Computed properties of ZrIr2Zn (P4/mmm)

The starting structure is a calculated one from the Open Quantum Materials Database.

Method
Structure relaxed by r2SCAN in our DFT code. Relaxed separately: the hybrid HSE06 (our DFT code).

Computing times, on virtual CPUs of a shared AMD EPYC server
Method | k-points | One run
r2SCAN (our DFT code) | 9×9×11 | 30 s on 1 CPU
LAK (VASP) | 9×9×11 | not given
HSE06 (our DFT code) | 7×7×9 | 40 s on 2 CPUs
One run is the wall time to compute the 4-atom cell from scratch, at fixed geometry with those k-points, plus any analysis of its bands, orbitals and charges, which differs between methods.

The plasma energy is the unscreened one, from the bands' slopes on the Fermi surface, which was sampled on a fine grid of its own, and not on the k-mesh. It is not the plasmon's energy, which is shifted by transitions between bands. Among metals that have been measured, Drude fits to optical data mostly come within 10% of such values for simple and noble metals. They are up to about 40% lower for transition metals and their compounds, and lower still for strongly correlated ones. The mean over directions is a root mean square. Spin-orbit coupling can matter with Ir: in tests on metals with 5d elements, it lowered the plasma energy by 5% typically and 17% at most. The resistivity is only the part that phonons cause in a perfect, ordered crystal, by the Boltzmann equation with harmonic phonons and no thermal expansion. In tests, half of 74 compounds measured 1.1 to 2 times r2SCAN's value, or 1.2 to 2.1 times PBEsol's, in part from their defects. A quarter measured more, carbides often several times as much, and a few about a third less than was computed. Spin-orbit coupling is left out, and can matter with Ir: in tests with Ta, W, Re, Ir and Pt, leaving it out put the resistivity 4 to 36% low. The mean over directions is the inverse of the mean conductivity, and is near a polycrystal's value. HSE06 tends to make a metal's bands too wide and its moments too large, so a GGA is often nearer to measurement.

Structure
data_ZrIr2Zn
_symmetry_space_group_name_H-M 'P4/mmm'
_symmetry_Int_Tables_number 123
_cell_length_a 4.172
_cell_length_b 4.172
_cell_length_c 3.564
_cell_angle_alpha 90
_cell_angle_beta 90
_cell_angle_gamma 90
loop_
_atom_site_label
_atom_site_fract_x
_atom_site_fract_y
_atom_site_fract_z
Zn1 0.5 0.5 0
Zr1 0 0 0
Ir1 0 0.5 0.5

Properties
Formation energy (eV/atom): r2SCAN gives −0.732, HSE06 gives −0.815
Volume per atom (Å³): r2SCAN gives 15.51, HSE06 gives 15.43
Resistivity from phonons at 300 K (mean over directions), in μΩ cm: r2SCAN gives 9.7
Drude plasma energy (mean over directions), in eV: r2SCAN gives 4.07

It has no band gap in r2SCAN. It has none in HSE06 either. Local-orbital vdW-DF2 in the program SIESTA disagrees on the volume per atom, giving 16.94 Å³.

Stability
At 0 K, r2SCAN finds no imaginary vibration in a supercell of 144 atoms.